W2MoC3 (P-62m)

W2MoC3 was modelled from W2MoN3 (P-62m; itself made from WN by substitution) by replacing N by C.

How was it computed?
PBEsol: plane-wave DFT, gave the structure
PET-OMat-S: machine-learned potential, relaxed for itself

Computing times, on virtual CPUs of a shared Intel Xeon (Granite Rapids) server
Method | k-points | One run
PBEsol | 9×9×13 | 46 s on 1 CPU
r2SCAN | 9×9×13 | 40 s on 1 CPU
PET-OMat-S | n/a | under 1 s on 1 CPU
One run is the wall time to compute the 6-atom cell from scratch, at fixed geometry with those k-points, plus any analysis of its bands, orbitals and charges, which differs between methods.

The formation energy's elemental references include diamond-cubic C. The plasma energy is the unscreened one, from the bands' slopes on the Fermi surface, which was sampled on a fine grid of its own, and not on the k-mesh. It is not the plasmon's energy, which is shifted by transitions between bands. Among metals that have been measured, Drude fits to optical data mostly come within 10% of such values for simple and noble metals. They are up to about 40% lower for transition metals and their compounds, and lower still for strongly correlated ones. The mean over directions is a root mean square. Spin-orbit coupling can matter with W: in tests on metals with 5d elements, it lowered the plasma energy by 5% typically and 17% at most. The resistivity is only the part that phonons cause in a perfect, ordered crystal, by the Boltzmann equation with harmonic phonons and no thermal expansion. In tests, half of 39 compounds measured 1.2 to 2 times PBEsol's, in part from their defects. A third measured more, carbides often several times as much, and a few somewhat less. Spin-orbit coupling is left out, and can matter with W: in tests with Ta, W, Re, Ir and Pt, leaving it out put the resistivity 4 to 36% low. The mean over directions is the inverse of the mean conductivity, and is near a polycrystal's value.

Where are the atoms?
The crystal is hexagonal (P-62m). Its primitive cell in extended XYZ format, in Å:
6
Lattice="5.016 0 0 -2.508 4.344 0 0 0 2.8212" pbc="T T T"
C 3.336 0 0
C 0.84 1.455 0
C -1.668 2.889 0
Mo 0 0 1.411
W 0 2.896 1.411
W 2.508 1.448 1.411

What is known of its stability?
At 0 K, PBEsol finds no imaginary vibration in a supercell of 162 atoms.

What does the calculation predict?
Property | Method and value
Formation energy (eV/atom) | PBEsol gives −0.241, PET-OMat-S gives −0.193
Volume per atom (Å³) | PBEsol gives 10.25, PET-OMat-S gives 10.52
Resistivity from phonons at 300 K (mean over directions), in μΩ cm | PBEsol gives 9.8
Drude plasma energy (mean over directions), in eV | PBEsol gives 3.62

It has no band gap in PBEsol, and the states at the Fermi level are mainly W d and Mo d.